Relaxed structures: Ba2TiSnO6

In Ba2TiSnO6, every Ba atom was replaced by Ca, Sr or Pb. Each began in the structure of Ba2TiSnO6, and the atoms and the lattice relaxed within its symmetry.

Ca2TiSnO6 (Pmm2), unstable to distortion according to a learned potential, relaxed in PBE (GPAW):
{"group": "Pmm2", "cell": {"a": 3.952, "b": 7.864, "c": 4.18}, "sites": [["Ca", "2g", 0, 0.2404, 0.0991], ["O", "1a", 0, 0, 0.4567], ["O", "1b", 0, 0.5, 0.4307], ["O", "1c", 0.5, 0, 0.9633], ["O", "1d", 0.5, 0.5, 0.9832], ["O", "2h", 0.5, 0.2409, 0.4443], ["Sn", "1d", 0.5, 0.5, 0.5037], ["Ti", "1c", 0.5, 0, 0.5356]]}

Pb2TiSnO6 (Pmm2), unstable to distortion according to a learned potential, relaxed in PBE (GPAW):
{"group": "Pmm2", "cell": {"a": 4.029, "b": 7.997, "c": 4.265}, "sites": [["O", "1a", 0, 0, 0.4512], ["O", "1b", 0, 0.5, 0.4461], ["O", "1c", 0.5, 0, 0.951], ["O", "1d", 0.5, 0.5, 0.9922], ["O", "2h", 0.5, 0.2421, 0.4504], ["Pb", "2g", 0, 0.2447, 0.0817], ["Sn", "1d", 0.5, 0.5, 0.5173], ["Ti", "1c", 0.5, 0, 0.5379]]}
